Ba4NiZn (P4/mmm)

Ba4NiZn was modelled from Ba4CuZn (P4/mmm) by replacing Cu by Ni.

How was it computed?
r2SCAN: meta-GGA DFT, gave the structure
HSE06: hybrid DFT, relaxed for itself
PBEsol: plane-wave DFT, relaxed for itself
PET-OMat-S: machine-learned potential, relaxed for itself

Computing times, on virtual CPUs of a shared Intel Xeon server
Method | k-points | One run
r2SCAN | 10×10×3 | 91 s on 1 CPU
PBEsol | 10×10×3 | 74 s on 1 CPU
r2SCAN (second run) | 10×10×3 | 2.1 min on 2 CPUs
HSE06 | 8×8×3 | 84 s on 6 CPUs
PET-OMat-S | n/a | under 1 s on 1 CPU
One run is the wall time to compute the 6-atom cell from scratch, at fixed geometry with those k-points, plus any analysis of its bands, orbitals and charges, which differs between methods.

The properties listed below are for a state with no moment on Ni. HSE06 tends to make a metal's bands too wide and its moments too large, so a GGA is often nearer to measurement. The density of states is a broadened average over interpolated bands, and can be 20% or more from the value at the Fermi level itself.

Where are the atoms?
Tetragonal, P4/mmm (No. 123), with a = 3.985 Å, c = 15.261 Å
Ni 1a (0, 0, 0)
Zn 1d (1/2, 1/2, 1/2)
Ba 2g (0, 0, 0.3721), 2h (1/2, 1/2, 0.1153)

What does the calculation predict?
Property | r2SCAN | HSE06 | PBEsol | PET-OMat-S
Formation energy (eV/atom) | 0.018 | 0.021 | 0.009 | 0.002
Volume per atom (Å³) | 40.40 | 41.48 | 36.90 | 40.66
Bulk modulus (GPa) | n/a | n/a | 17 | n/a
Density of states at E_F (states/eV per atom) | 0.99 | 0.92 | 0.98 | n/a
Shear modulus (GPa) | n/a | n/a | 10 | n/a
Debye temperature from elasticity (K) | n/a | n/a | 137 | n/a
Highest phonon at Γ (cm⁻¹) | 112 | 107 | 117 | 103

It has no band gap in r2SCAN. It has none in HSE06 either.

What is known of its stability?
At 0 K, r2SCAN finds no imaginary vibration at the zone centre, though HSE06 finds a vibration that is very soft or unstable.